RbMgAuSe2 (Cmme)

RbMgAuSe2 was derived from RbMgAuTe2 (Cmme) by replacing Te by Se.

Method
r2SCAN: meta-GGA DFT (our DFT code), gave the structure
G0W0@PBE: many-body GW (VASP), at the r2SCAN geometry
PBEsol: plane-wave DFT (our DFT code), relaxed for itself
HISS+SOC: hybrid DFT (our DFT code), at the r2SCAN geometry

Computing times, on virtual CPUs of a shared AMD EPYC server
Method | k-points | One run
r2SCAN (our DFT code) | 5×5×4 | 67 s on 1 CPU
PBEsol (our DFT code) | 5×5×4 | 52 s on 1 CPU
rSCAN (GPAW) | 5×5×4 | not given
HSE06 (our DFT code) | 3×3×2 | 65 s on 1 CPU
HISS+SOC (our DFT code) | 3×3×2 | 3.1 min on 4 CPUs
G0W0@PBE (VASP) | 3×3×3 | not given
evGW0@r2SCAN (VASP) | 2×2×2 | not given
One run is the wall time to compute the 10-atom cell from scratch, at fixed geometry with those k-points, plus any analysis of its bands, orbitals and charges, which differs between methods.

The G0W0@PBE k-mesh misses a band edge, which was reached by a step of 0.15 eV along the r2SCAN bands. HISS is a doubly range-separated hybrid on PBE, with exact exchange only at middle range.

Structure
The crystal is orthorhombic (Cmme). Its primitive cell in fractional coordinates:
a, b, c = 7.882, 7.882, 6.097 Å; α, β, γ = 90°, 90°, 131.05°
Mg 0.25 0.25 0
Mg 0.75 0.75 0
Rb 0.75 0.25 0.2815
Rb 0.25 0.75 0.7185
Se 0.8867 0.1133 0.798
Se 0.1133 0.8867 0.202
Se 0.6133 0.3867 0.798
Se 0.3867 0.6133 0.202
Au 0 0 0.5
Au 0.5 0.5 0.5

Mg has 4 Se at 2.61 Å.

Properties
Property | Method and value
Band gap (eV) | r2SCAN gives 2.54, G0W0@PBE gives 3.12, PBEsol gives 1.99, HISS+SOC gives 3.16
Formation energy (eV/atom) | r2SCAN gives −1.112, PBEsol gives −0.918
Volume per atom (Å³) | r2SCAN gives 28.57, PBEsol gives 27.42
Mean static permittivity | r2SCAN gives 10.5, PBEsol gives 12.2
Bulk modulus (GPa) | PBEsol gives 22
Harmonic-mean electron mass (m_e) | r2SCAN gives 0.349, PBEsol gives 0.316
Mean electronic permittivity | r2SCAN gives 4.66, PBEsol gives 5.43

In r2SCAN the gap is nearly direct; the valence edge is mainly Au d and Au s. The self-consistent evGW0@r2SCAN in the program VASP gives a band gap of 3.43 eV.

Stability
At 0 K, r2SCAN finds no imaginary vibration at the zone centre.